Relaxed structures: In2Al3P5

Biaxial strain was applied to In2Al3P5 in the (0001) plane. Positive strain is tensile. Indices refer to the conventional cell of the ordered crystal (R3m). On the cubic axes of the simpler crystal in which Al and In aren't told apart, (0001) is of the type {111}. The atoms and the rest of the lattice relaxed, so that the only stress is the imposed one.

In2Al3P5 (R3m), -2% biaxial strain in the (0001) plane, relaxed in PBEsol (VASP):
{"group": "R3m", "cell": {"a": 3.902, "c": 49.435}, "sites": [["Al", "3a", 0, 0, 0.1997], ["Al", "3a", 0, 0, 0.5967], ["Al", "3a", 0, 0, 0.8029], ["In", "3a", 0, 0, 0.4016], ["In", "3a", 0, 0, 0.9969], ["P", "3a", 0, 0, 0.1518], ["P", "3a", 0, 0, 0.3507], ["P", "3a", 0, 0, 0.5488], ["P", "3a", 0, 0, 0.7554], ["P", "3a", 0, 0, 0.9456]]}

In2Al3P5 (R3m), -1% biaxial strain in the (0001) plane, relaxed in PBEsol (VASP):
{"group": "R3m", "cell": {"a": 3.941, "c": 49.14}, "sites": [["Al", "3a", 0, 0, 0.197], ["Al", "3a", 0, 0, 0.4031], ["Al", "3a", 0, 0, 0.8001], ["In", "3a", 0, 0, 0.0029], ["In", "3a", 0, 0, 0.5982], ["P", "3a", 0, 0, 0.0546], ["P", "3a", 0, 0, 0.2448], ["P", "3a", 0, 0, 0.4514], ["P", "3a", 0, 0, 0.6495], ["P", "3a", 0, 0, 0.8484]]}

In2Al3P5 (R3m), +1% biaxial strain in the (0001) plane, relaxed in PBEsol (VASP):
{"group": "R3m", "cell": {"a": 4.021, "c": 48.578}, "sites": [["Al", "3a", 0, 0, 0.1968], ["Al", "3a", 0, 0, 0.4028], ["Al", "3a", 0, 0, 0.7999], ["In", "3a", 0, 0, 0.0024], ["In", "3a", 0, 0, 0.5977], ["P", "3a", 0, 0, 0.0549], ["P", "3a", 0, 0, 0.2453], ["P", "3a", 0, 0, 0.4517], ["P", "3a", 0, 0, 0.6498], ["P", "3a", 0, 0, 0.8487]]}

In2Al3P5 (R3m), +2% biaxial strain in the (0001) plane, relaxed in PBEsol (VASP):
{"group": "R3m", "cell": {"a": 4.061, "c": 48.31}, "sites": [["Al", "3a", 0, 0, 0.1967], ["Al", "3a", 0, 0, 0.4027], ["Al", "3a", 0, 0, 0.7998], ["In", "3a", 0, 0, 0.0021], ["In", "3a", 0, 0, 0.5975], ["P", "3a", 0, 0, 0.055], ["P", "3a", 0, 0, 0.2455], ["P", "3a", 0, 0, 0.4518], ["P", "3a", 0, 0, 0.65], ["P", "3a", 0, 0, 0.8489]]}

In2Al3P5 (R3m), +2% biaxial strain in the (0001) plane, other dimensions held, relaxed in PBEsol (VASP):
{"group": "R3m", "cell": {"a": 4.061, "c": 48.854}, "sites": [["Al", "3a", 0, 0, 0.1968], ["Al", "3a", 0, 0, 0.4028], ["Al", "3a", 0, 0, 0.7999], ["In", "3a", 0, 0, 0.0022], ["In", "3a", 0, 0, 0.5977], ["P", "3a", 0, 0, 0.0548], ["P", "3a", 0, 0, 0.2454], ["P", "3a", 0, 0, 0.4517], ["P", "3a", 0, 0, 0.6498], ["P", "3a", 0, 0, 0.8488]]}
